Relaxed structures: HfSiO4

Films of HfSiO4 with (110) faces were cut to different thicknesses. Each has the bulk's composition, and bare surfaces. Indices refer to the conventional cell of the ordered crystal (F-43m). The in-plane lattice was held at the bulk's, and all atoms relaxed.

The (110) surface of HfSiO4 (F-43m), 5.8 Å film, relaxed in PBEsol (Quantum ESPRESSO):
12
Lattice="8.2154 0 0 0 5.8092 0 0 0 18.5569" pbc="T T F"
O 1.14 4.357 6.866
Hf 6.248 1.452 7.834
O 7.23 3.044 8.005
Si 0.079 4.357 7.987
O 7.23 5.669 8.005
O 4.773 1.452 8.993
O 0.666 4.357 9.564
O 3.122 0.14 10.552
Si 4.187 1.452 10.57
O 3.122 2.765 10.552
Hf 2.141 4.357 10.723
O 5.247 1.452 11.691

The (110) surface of HfSiO4 (F-43m), 8.7 Å film, relaxed in PBEsol (Quantum ESPRESSO):
18
Lattice="8.2154 0 0 0 5.8092 0 0 0 21.4561" pbc="T T F"
O 0.773 4.357 6.39
Si 0.082 4.357 7.77
Hf 6.255 1.452 7.919
O 7.247 3.031 8.003
O 7.247 5.683 8.003
O 0.958 4.357 9.164
O 5.052 1.452 9.39
O 3.2 0.119 10.728
Si 4.097 1.452 10.728
O 3.2 2.785 10.728
Hf 2.054 4.357 10.728
O 5.052 1.452 12.066
O 0.958 4.357 12.292
Hf 6.255 1.452 13.537
O 7.247 3.031 13.453
O 7.247 5.683 13.453
Si 0.082 4.357 13.686
O 0.773 4.357 15.066

The (110) surface of HfSiO4 (F-43m), 11.6 Å film, relaxed in PBEsol (Quantum ESPRESSO):
24
Lattice="8.2154 0 0 0 5.8092 0 0 0 24.3553" pbc="T T F"
O 0.933 4.357 6.683
Hf 6.244 1.452 7.872
Si 0.075 4.357 7.968
O 7.222 3.032 8.074
O 7.222 5.682 8.074
O 4.859 1.452 9.163
O 0.787 4.357 9.458
Si 4.112 1.452 10.637
O 3.196 0.123 10.745
O 3.196 2.781 10.745
Hf 2.077 4.357 10.865
O 5.262 1.452 11.78
O 1.154 4.357 12.576
Hf 6.184 1.452 13.491
O 7.304 3.028 13.61
O 7.304 5.686 13.61
Si 0.004 4.357 13.718
O 4.895 1.452 14.897
O 0.751 4.357 15.192
O 3.114 0.127 16.282
O 3.114 2.778 16.282
Si 4.182 1.452 16.387
Hf 2.136 4.357 16.484
O 5.04 1.452 17.672
